Trigonal TlCoCrO6 from first principles

TlCoCrO6 was built from TlIrCrO6 (P312) by replacing Ir by Co.

Method
Structure relaxed by r2SCAN in the program VASP. Relaxed separately: the machine-learned potential SevenNet-0.

Computing times, on virtual CPUs of a shared Intel Xeon server
Method | k-points | One run
r2SCAN (VASP) | 7×7×7 | not given
r2SCAN (GPAW) | 7×7×7 | 3.4 min on 6 CPUs
HSE06 (VASP) | 6×6×6 | not given
SevenNet-0 | n/a | under 1 s on 1 CPU
One run is the wall time to compute the 9-atom cell from scratch, at fixed geometry with those k-points, plus any analysis of its bands, orbitals and charges, which differs between methods. HSE06 (VASP) takes its exact exchange from every second k-point along each axis.

The properties listed below are for a state with no moment on Co or Cr.

Structure
The crystal is trigonal (P312). Its primitive cell in JSON:
{"lattice_angstrom": [[4.898, 0.0, 0.0], [-2.449, 4.2418, 0.0], [0.0, 0.0, 4.6911]], "species": ["O", "O", "O", "O", "O", "O", "Cr", "Co", "Tl"], "fractional": [[0.3755, 0.9967, 0.7167], [0.0033, 0.3789, 0.7167], [0.6211, 0.6245, 0.7167], [0.0033, 0.6245, 0.2833], [0.6211, 0.9967, 0.2833], [0.3755, 0.3789, 0.2833], [0.3333, 0.6667, 0.5], [0.6667, 0.3333, 0.5], [0.0, 0.0, 0.0]]}

Tl has 6 O at 2.28 Å; Cr has 6 O at 1.83 Å; Co has 6 O at 1.85 Å.

Properties
Method | Formation energy (eV/atom) | Volume per atom (Å³) | Bulk modulus (GPa)
r2SCAN | −1.237 | 10.83 | n/a
SevenNet-0 | n/a | 11.41 | 100

It has no band gap in r2SCAN. PBEsol+DMFT in the program w2dynamics has no result, as it moved more charge than its fixed density allows.

Stability
At 0 K, SevenNet-0 finds it unstable, with imaginary vibration at the zone centre (down to 53i cm⁻¹).